Relaxed structures: ZrVC2

In ZrVC2, every C atom was replaced by B, Si or Ge. Each began in the structure of ZrVC2, and the atoms and the lattice relaxed within its symmetry.

ZrVC2 (P4/mmm), relaxed in PBE (CP2K):
{"group": "P4/mmm", "cell": {"a": 3.183, "c": 4.43}, "sites": [["C", "1b", 0, 0, 0.5], ["C", "1c", 0.5, 0.5, 0], ["V", "1a", 0, 0, 0], ["Zr", "1d", 0.5, 0.5, 0.5]]}

ZrVB2 (P4/mmm), relaxed in LDA (VASP):
{"group": "P4/mmm", "cell": {"a": 3.219, "c": 4.524}, "sites": [["B", "1b", 0, 0, 0.5], ["B", "1c", 0.5, 0.5, 0], ["V", "1a", 0, 0, 0], ["Zr", "1d", 0.5, 0.5, 0.5]]}

ZrVB2 (P4/mmm), relaxed in r2SCAN (our DFT code):
{"group": "P4/mmm", "cell": {"a": 3.268, "c": 4.586}, "sites": [["B", "1b", 0, 0, 0.5], ["B", "1c", 0.5, 0.5, 0], ["V", "1a", 0, 0, 0], ["Zr", "1d", 0.5, 0.5, 0.5]]}

ZrVB2 (P4/mmm), relaxed in PBE (CP2K):
{"group": "P4/mmm", "cell": {"a": 3.276, "c": 4.6}, "sites": [["B", "1b", 0, 0, 0.5], ["B", "1c", 0.5, 0.5, 0], ["V", "1a", 0, 0, 0], ["Zr", "1d", 0.5, 0.5, 0.5]]}

ZrVSi2 (P4/mmm), relaxed in LDA (VASP):
{"group": "P4/mmm", "cell": {"a": 3.601, "c": 5.063}, "sites": [["Si", "1b", 0, 0, 0.5], ["Si", "1c", 0.5, 0.5, 0], ["V", "1a", 0, 0, 0], ["Zr", "1d", 0.5, 0.5, 0.5]]}

ZrVSi2 (P4/mmm), relaxed in r2SCAN (our DFT code):
{"group": "P4/mmm", "cell": {"a": 3.662, "c": 5.136}, "sites": [["Si", "1b", 0, 0, 0.5], ["Si", "1c", 0.5, 0.5, 0], ["V", "1a", 0, 0, 0], ["Zr", "1d", 0.5, 0.5, 0.5]]}

ZrVSi2 (P4/mmm), relaxed in PBE (CP2K):
{"group": "P4/mmm", "cell": {"a": 3.668, "c": 5.153}, "sites": [["Si", "1b", 0, 0, 0.5], ["Si", "1c", 0.5, 0.5, 0], ["V", "1a", 0, 0, 0], ["Zr", "1d", 0.5, 0.5, 0.5]]}

ZrVGe2 (P4/mmm), spin-polarized, unstable to distortion according to a learned potential, relaxed in LDA (VASP):
{"group": "P4/mmm", "cell": {"a": 3.67, "c": 5.162}, "sites": [["Ge", "1b", 0, 0, 0.5], ["Ge", "1c", 0.5, 0.5, 0], ["V", "1a", 0, 0, 0], ["Zr", "1d", 0.5, 0.5, 0.5]]}

ZrVGe2 (P4/mmm), spin-polarized, unstable to distortion according to a learned potential, relaxed in r2SCAN (our DFT code) (doubtful):
{"group": "P4/mmm", "cell": {"a": 3.782, "c": 5.228}, "sites": [["Ge", "1b", 0, 0, 0.5], ["Ge", "1c", 0.5, 0.5, 0], ["V", "1a", 0, 0, 0], ["Zr", "1d", 0.5, 0.5, 0.5]]}

ZrVB2 (P4/mmm), held on the lattice of ZrVC2, relaxed in PBEsol (our DFT code):
{"group": "P4/mmm", "cell": {"a": 3.145, "c": 4.377}, "sites": [["B", "1b", 0, 0, 0.5], ["B", "1c", 0.5, 0.5, 0], ["V", "1a", 0, 0, 0], ["Zr", "1d", 0.5, 0.5, 0.5]]}

ZrVB2 (P4/mmm), held on the lattice of ZrVC2, relaxed in LDA (VASP):
{"group": "P4/mmm", "cell": {"a": 3.129, "c": 4.356}, "sites": [["B", "1b", 0, 0, 0.5], ["B", "1c", 0.5, 0.5, 0], ["V", "1a", 0, 0, 0], ["Zr", "1d", 0.5, 0.5, 0.5]]}

ZrVB2 (P4/mmm), held on the lattice of ZrVC2, relaxed in r2SCAN (our DFT code):
{"group": "P4/mmm", "cell": {"a": 3.172, "c": 4.41}, "sites": [["B", "1b", 0, 0, 0.5], ["B", "1c", 0.5, 0.5, 0], ["V", "1a", 0, 0, 0], ["Zr", "1d", 0.5, 0.5, 0.5]]}

ZrVB2 (P4/mmm), held on the lattice of ZrVC2, relaxed in PBE (CP2K):
{"group": "P4/mmm", "cell": {"a": 3.183, "c": 4.43}, "sites": [["B", "1b", 0, 0, 0.5], ["B", "1c", 0.5, 0.5, 0], ["V", "1a", 0, 0, 0], ["Zr", "1d", 0.5, 0.5, 0.5]]}
